Relaxed structures: Pb3STe2

Films of Pb3STe2 with (10-10) faces were cut to different thicknesses. Each has the bulk's composition, and bare surfaces. Indices refer to the conventional cell of the ordered crystal (P-3m1). On the cubic axes of the simpler crystal in which S and Te aren't told apart, (10-10) is of the type {211}. The in-plane lattice was held at the bulk's, and all atoms relaxed.

The (10-10) surface of Pb3STe2 (P-3m1), 3.9 Å film, relaxed in PBE (Quantum ESPRESSO):
6
Lattice="4.5049 0 0 0 11.0521 0 0 0 15.6025" pbc="T T F"
Pb 0 9.674 6.72
Te 0 3.473 6.894
S 2.252 0 7.801
Pb 2.252 5.526 7.801
Te 0 7.579 8.708
Pb 0 1.378 8.883

The (10-10) surface of Pb3STe2 (P-3m1), 7.8 Å film, relaxed in PBE (Quantum ESPRESSO):
12
Lattice="4.5049 0 0 0 11.0521 0 0 0 19.5064" pbc="T T F"
Te 0 3.367 6.224
Pb 0 9.585 7.013
Pb 2.252 4.977 7.428
S 2.252 10.862 7.956
Pb 0 1.88 9.003
Te 0 7.369 9.163
Te 2.252 3.683 10.343
Pb 2.252 9.172 10.504
S 0 0.19 11.55
Pb 0 6.075 12.079
Pb 2.252 1.467 12.494
Te 2.252 7.685 13.282

The (10-10) surface of Pb3STe2 (P-3m1), 11.7 Å film, relaxed in PBE (Quantum ESPRESSO):
18
Lattice="4.5049 0 0 0 11.0521 0 0 0 23.4102" pbc="T T F"
Te 0 3.233 6.332
Pb 0 9.601 6.998
Pb 2.252 4.988 7.404
S 2.252 10.927 7.997
Pb 0 1.76 9.071
Te 0 7.453 9.083
Te 2.252 3.702 10.272
Pb 2.252 9.412 10.493
S 0 0 11.705
Pb 0 5.526 11.705
Pb 2.252 1.64 12.917
Te 2.252 7.35 13.138
Te 0 3.599 14.328
Pb 0 9.292 14.339
S 2.252 0.125 15.414
Pb 2.252 6.064 16.006
Pb 0 1.451 16.412
Te 0 7.819 17.078

The (10-10) surface of Pb3STe2 (P-3m1), 15.6 Å film, relaxed in PBE (Quantum ESPRESSO):
24
Lattice="4.5049 0 0 0 11.0521 0 0 0 27.314" pbc="T T F"
Te 0 3.213 6.351
Pb 0 9.754 6.925
Pb 2.252 4.949 7.482
S 2.252 10.989 7.998
Te 0 7.497 8.951
Pb 0 1.839 9.099
Te 2.252 3.693 10.349
Pb 2.252 9.298 10.394
Pb 0 5.693 11.737
S 0 10.998 11.819
Pb 2.252 1.473 12.962
Te 2.252 7.444 13.13
Te 0 3.608 14.184
Pb 0 9.579 14.352
S 2.252 0.054 15.495
Pb 2.252 5.359 15.577
Pb 0 1.754 16.92
Te 0 7.36 16.965
Pb 2.252 9.213 18.215
Te 2.252 3.555 18.363
S 0 0.063 19.316
Pb 0 6.103 19.832
Pb 2.252 1.298 20.389
Te 2.252 7.84 20.963
